Relaxed structures: Ge4S2SeTe

In Ge4S2SeTe, every Ge atom was replaced by Cd, Sn or Pb. Each began in the structure of Ge4S2SeTe, and the atoms and the lattice relaxed within its symmetry.

Ge4S2SeTe (Pm), relaxed in rev-vdW-DF2 (Quantum ESPRESSO):
{"group": "Pm", "cell": {"a": 4.457, "b": 3.868, "c": 11.032, "beta": 90.31}, "sites": [["Ge", "1a", 0.1903, 0, 0.3592], ["Ge", "1a", 0.8495, 0, 0.8757], ["Ge", "1b", 0.3857, 0.5, 0.6302], ["Ge", "1b", 0.598, 0.5, 0.1132], ["S", "1a", 0.2475, 0, 0.1419], ["S", "1a", 0.7384, 0, 0.6599], ["Se", "1b", 0.235, 0.5, 0.8576], ["Te", "1b", 0.7557, 0.5, 0.3623]]}

Ge4S2SeTe (Pm), relaxed in optB86b-vdW (VASP):
{"group": "Pm", "cell": {"a": 4.41, "b": 3.886, "c": 10.987, "beta": 90.33}, "sites": [["Ge", "1a", 0.1971, 0, 0.3613], ["Ge", "1a", 0.8427, 0, 0.8769], ["Ge", "1b", 0.3829, 0.5, 0.6277], ["Ge", "1b", 0.6, 0.5, 0.1111], ["S", "1a", 0.244, 0, 0.1415], ["S", "1a", 0.7419, 0, 0.6585], ["Se", "1b", 0.2375, 0.5, 0.8592], ["Te", "1b", 0.7538, 0.5, 0.3638]]}

Ge4S2SeTe (Pm), relaxed in optB88-vdW (CP2K):
{"group": "Pm", "cell": {"a": 4.616, "b": 3.914, "c": 11.263, "beta": 90.48}, "sites": [["Ge", "1a", 0.1769, 0, 0.358], ["Ge", "1a", 0.8585, 0, 0.8735], ["Ge", "1b", 0.3891, 0.5, 0.6321], ["Ge", "1b", 0.5946, 0.5, 0.1158], ["S", "1a", 0.2501, 0, 0.1429], ["S", "1a", 0.7362, 0, 0.6603], ["Se", "1b", 0.2359, 0.5, 0.8562], ["Te", "1b", 0.7587, 0.5, 0.3612]]}

Cd4S2SeTe (P4mm), unstable to distortion according to a learned potential, relaxed in rev-vdW-DF2 (Quantum ESPRESSO) (doubtful):
{"group": "P4mm", "cell": {"a": 3.878, "c": 12.905}, "sites": [["Cd", "1a", 0, 0, 0.1042], ["Cd", "1a", 0, 0, 0.5793], ["Cd", "1b", 0.5, 0.5, 0.3505], ["Cd", "1b", 0.5, 0.5, 0.881], ["S", "1a", 0, 0, 0.3822], ["S", "1a", 0, 0, 0.9058], ["Se", "1b", 0.5, 0.5, 0.1432], ["Te", "1b", 0.5, 0.5, 0.6538]]}

Cd4S2SeTe (P4mm), unstable to distortion according to a learned potential, relaxed in optB86b-vdW (VASP):
{"group": "P4mm", "cell": {"a": 3.911, "c": 12.462}, "sites": [["Cd", "1a", 0, 0, 0.1087], ["Cd", "1a", 0, 0, 0.5807], ["Cd", "1b", 0.5, 0.5, 0.3555], ["Cd", "1b", 0.5, 0.5, 0.8886], ["S", "1a", 0, 0, 0.3755], ["S", "1a", 0, 0, 0.902], ["Se", "1b", 0.5, 0.5, 0.1385], ["Te", "1b", 0.5, 0.5, 0.6505]]}

Cd4S2SeTe (P4mm), unstable to distortion according to a learned potential, relaxed in optB88-vdW (CP2K):
{"group": "P4mm", "cell": {"a": 3.924, "c": 13.129}, "sites": [["Cd", "1a", 0, 0, 0.35], ["Cd", "1a", 0, 0, 0.8787], ["Cd", "1b", 0.5, 0.5, 0.103], ["Cd", "1b", 0.5, 0.5, 0.5797], ["S", "1b", 0.5, 0.5, 0.3841], ["S", "1b", 0.5, 0.5, 0.9062], ["Se", "1a", 0, 0, 0.1441], ["Te", "1a", 0, 0, 0.6543]]}

Sn4S2SeTe (Pm), relaxed in rev-vdW-DF2 (Quantum ESPRESSO):
{"group": "Pm", "cell": {"a": 4.594, "b": 4.174, "c": 11.612, "beta": 90.41}, "sites": [["S", "1a", 0.2261, 0, 0.1442], ["S", "1a", 0.7593, 0, 0.6552], ["Se", "1b", 0.2563, 0.5, 0.8598], ["Sn", "1a", 0.1946, 0, 0.371], ["Sn", "1a", 0.8497, 0, 0.8788], ["Sn", "1b", 0.3877, 0.5, 0.6232], ["Sn", "1b", 0.5906, 0.5, 0.1064], ["Te", "1b", 0.7356, 0.5, 0.3614]]}

Sn4S2SeTe (Pm), relaxed in optB86b-vdW (VASP):
{"group": "Pm", "cell": {"a": 4.558, "b": 4.156, "c": 11.517, "beta": 90.43}, "sites": [["S", "1a", 0.2277, 0, 0.1443], ["S", "1a", 0.7572, 0, 0.6546], ["Se", "1b", 0.2542, 0.5, 0.8604], ["Sn", "1a", 0.2032, 0, 0.3727], ["Sn", "1a", 0.8415, 0, 0.8797], ["Sn", "1b", 0.3826, 0.5, 0.6213], ["Sn", "1b", 0.5947, 0.5, 0.105], ["Te", "1b", 0.739, 0.5, 0.362]]}

Sn4S2SeTe (Pm), relaxed in optB88-vdW (CP2K):
{"group": "Pm", "cell": {"a": 4.784, "b": 4.222, "c": 11.932, "beta": 90.21}, "sites": [["S", "1a", 0.2265, 0, 0.145], ["S", "1a", 0.7642, 0, 0.657], ["Se", "1b", 0.2615, 0.5, 0.8577], ["Sn", "1a", 0.1638, 0, 0.3677], ["Sn", "1a", 0.8684, 0, 0.8767], ["Sn", "1b", 0.4025, 0.5, 0.6265], ["Sn", "1b", 0.5831, 0.5, 0.1102], ["Te", "1b", 0.73, 0.5, 0.3591]]}

Pb4S2SeTe (Pm), relaxed in rev-vdW-DF2 (Quantum ESPRESSO):
{"group": "Pm", "cell": {"a": 4.4, "b": 4.351, "c": 12.584, "beta": 90.49}, "sites": [["Pb", "1a", 0.0054, 0, 0.8655], ["Pb", "1a", 0.9875, 0, 0.3509], ["Pb", "1b", 0.5288, 0.5, 0.1157], ["Pb", "1b", 0.5422, 0.5, 0.6344], ["S", "1a", 0.9723, 0, 0.1255], ["S", "1a", 0.9848, 0, 0.6408], ["Se", "1b", 0.4934, 0.5, 0.8817], ["Te", "1b", 0.4857, 0.5, 0.3856]]}

Pb4S2SeTe (Pm), relaxed in optB86b-vdW (VASP):
{"group": "Pm", "cell": {"a": 4.381, "b": 4.332, "c": 12.513, "beta": 90.22}, "sites": [["Pb", "1a", 0.0035, 0, 0.8658], ["Pb", "1a", 0.9866, 0, 0.3516], ["Pb", "1b", 0.5264, 0.5, 0.1171], ["Pb", "1b", 0.5402, 0.5, 0.6351], ["S", "1a", 0.9762, 0, 0.1246], ["S", "1a", 0.9884, 0, 0.6393], ["Se", "1b", 0.4942, 0.5, 0.8813], ["Te", "1b", 0.4845, 0.5, 0.3852]]}

Pb4S2SeTe (Pm), relaxed in optB88-vdW (CP2K):
{"group": "Pm", "cell": {"a": 4.502, "b": 4.424, "c": 12.844, "beta": 91.25}, "sites": [["Pb", "1a", 0.0104, 0, 0.8648], ["Pb", "1a", 0.9909, 0, 0.3504], ["Pb", "1b", 0.5343, 0.5, 0.1136], ["Pb", "1b", 0.5466, 0.5, 0.6325], ["S", "1a", 0.9631, 0, 0.1275], ["S", "1a", 0.976, 0, 0.6431], ["Se", "1b", 0.4897, 0.5, 0.8822], ["Te", "1b", 0.4889, 0.5, 0.3859]]}
